Relaxed structures: MoS2

One point defect at a time was put into MoS2: Mo vacancy; S-on-Mo antisite; Mo interstitial. The perfect cell has 24 atoms. Its lattice was held, and the atoms relaxed.

A neutral S-on-Mo antisite in MoS2 (P63/mmc), 24-atom cell, relaxed in PBE+D3(BJ) (VASP):
{"group": "Amm2", "cell": {"a": 12.071, "b": 6.296, "c": 10.905}, "sites": [["Mo", "2a", 0, 0, 0.1623], ["Mo", "2a", 0, 0, 0.6624], ["Mo", "2b", 0.5, 0, 0.8274], ["Mo", "4d", 0, 0.2499, 0.4127], ["Mo", "4e", 0.5, 0.2417, 0.0794], ["S", "2b", 0.5, 0, 0.3951], ["S", "4c", 0.1295, 0, 0.3291], ["S", "4c", 0.1298, 0, 0.8295], ["S", "4c", 0.3705, 0, 0.6624], ["S", "4c", 0.3717, 0, 0.1608], ["S", "8f", 0.1299, 0.2499, 0.0792], ["S", "8f", 0.3701, 0.2432, 0.9112]]}

A neutral Mo interstitial in MoS2 (P63/mmc), 24-atom cell, spin-polarized, relaxed in PBE+D3(BJ) (VASP):
{"group": "P-3m1", "cell": {"a": 6.296, "c": 12.071}, "sites": [["Mo", "1a", 0, 0, 0], ["Mo", "2c", 0, 0, 0.2515], ["Mo", "6i", 0.006, 0.503, 0.7465], ["S", "2d", "1/3", "2/3", 0.6148], ["S", "2d", "1/3", "2/3", 0.8781], ["S", "6i", 0.1655, 0.3309, 0.3815], ["S", "6i", 0.1709, 0.3418, 0.1213]]}
